Relaxed structures: Co2AlSi2

In Co2AlSi2, every Si atom was replaced by Ga or Ge. Each began in the structure of Co2AlSi2, and the atoms and the lattice relaxed within its symmetry.

Co2AlSi2 (P-3m1), relaxed in OFR2 (VASP):
{"group": "P-3m1", "cell": {"a": 3.888, "c": 4.583}, "sites": [["Al", "1a", 0, 0, 0], ["Co", "2d", "1/3", "2/3", 0.1622], ["Si", "2d", "1/3", "2/3", 0.6525]]}

Co2AlGa2 (P-3m1), relaxed in OFR2 (VASP):
{"group": "P-3m1", "cell": {"a": 3.975, "c": 4.803}, "sites": [["Al", "1a", 0, 0, 0], ["Co", "2d", "1/3", "2/3", 0.1415], ["Ga", "2d", "1/3", "2/3", 0.6423]]}

Co2AlGa2 (P-3m1), relaxed in rSCAN (GPAW):
{"group": "P-3m1", "cell": {"a": 3.997, "c": 4.827}, "sites": [["Al", "1a", 0, 0, 0], ["Co", "2d", "1/3", "2/3", 0.1398], ["Ga", "2d", "1/3", "2/3", 0.6415]]}

Co2AlGe2 (P-3m1), relaxed in LDA (Quantum ESPRESSO):
{"group": "P-3m1", "cell": {"a": 3.982, "c": 4.674}, "sites": [["Al", "1a", 0, 0, 0], ["Co", "2d", "1/3", "2/3", 0.1559], ["Ge", "2d", "1/3", "2/3", 0.6561]]}

Co2AlGe2 (P-3m1), relaxed in OFR2 (VASP):
{"group": "P-3m1", "cell": {"a": 4.016, "c": 4.713}, "sites": [["Al", "1a", 0, 0, 0], ["Co", "2d", "1/3", "2/3", 0.1564], ["Ge", "2d", "1/3", "2/3", 0.656]]}

Co2AlGe2 (P-3m1), relaxed in rSCAN (GPAW):
{"group": "P-3m1", "cell": {"a": 4.026, "c": 4.715}, "sites": [["Al", "1a", 0, 0, 0], ["Co", "2d", "1/3", "2/3", 0.1561], ["Ge", "2d", "1/3", "2/3", 0.6558]]}

Co2AlGe2 (P-3m1), relaxed in HSE06 (our DFT code):
{"group": "P-3m1", "cell": {"a": 4.005, "c": 4.682}, "sites": [["Al", "1a", 0, 0, 0], ["Co", "2d", "1/3", "2/3", 0.1558], ["Ge", "2d", "1/3", "2/3", 0.6555]]}

Co2AlGe2 (P-3m1), held on the lattice of Co2AlSi2, relaxed in r2SCAN (our DFT code):
{"group": "P-3m1", "cell": {"a": 3.893, "c": 4.583}, "sites": [["Al", "1a", 0, 0, 0], ["Co", "2d", "1/3", "2/3", 0.1577], ["Ge", "2d", "1/3", "2/3", 0.6548]]}

Co2AlGe2 (P-3m1), held on the lattice of Co2AlSi2, relaxed in PBEsol (our DFT code):
{"group": "P-3m1", "cell": {"a": 3.895, "c": 4.582}, "sites": [["Al", "1a", 0, 0, 0], ["Co", "2d", "1/3", "2/3", 0.1569], ["Ge", "2d", "1/3", "2/3", 0.6543]]}

Co2AlGe2 (P-3m1), held on the lattice of Co2AlSi2, relaxed in LDA (Quantum ESPRESSO):
{"group": "P-3m1", "cell": {"a": 3.862, "c": 4.547}, "sites": [["Al", "1a", 0, 0, 0], ["Co", "2d", "1/3", "2/3", 0.1573], ["Ge", "2d", "1/3", "2/3", 0.6548]]}

Co2AlGe2 (P-3m1), held on the lattice of Co2AlSi2, relaxed in OFR2 (VASP):
{"group": "P-3m1", "cell": {"a": 3.888, "c": 4.583}, "sites": [["Al", "1a", 0, 0, 0], ["Co", "2d", "1/3", "2/3", 0.158], ["Ge", "2d", "1/3", "2/3", 0.655]]}

Co2AlGe2 (P-3m1), held on the lattice of Co2AlSi2, relaxed in rSCAN (GPAW):
{"group": "P-3m1", "cell": {"a": 3.901, "c": 4.59}, "sites": [["Al", "1a", 0, 0, 0], ["Co", "2d", "1/3", "2/3", 0.1577], ["Ge", "2d", "1/3", "2/3", 0.6547]]}

Co2AlGe2 (P-3m1), held on the lattice of Co2AlSi2, relaxed in HSE06 (our DFT code):
{"group": "P-3m1", "cell": {"a": 3.874, "c": 4.562}, "sites": [["Al", "1a", 0, 0, 0], ["Co", "2d", "1/3", "2/3", 0.1565], ["Ge", "2d", "1/3", "2/3", 0.6539]]}
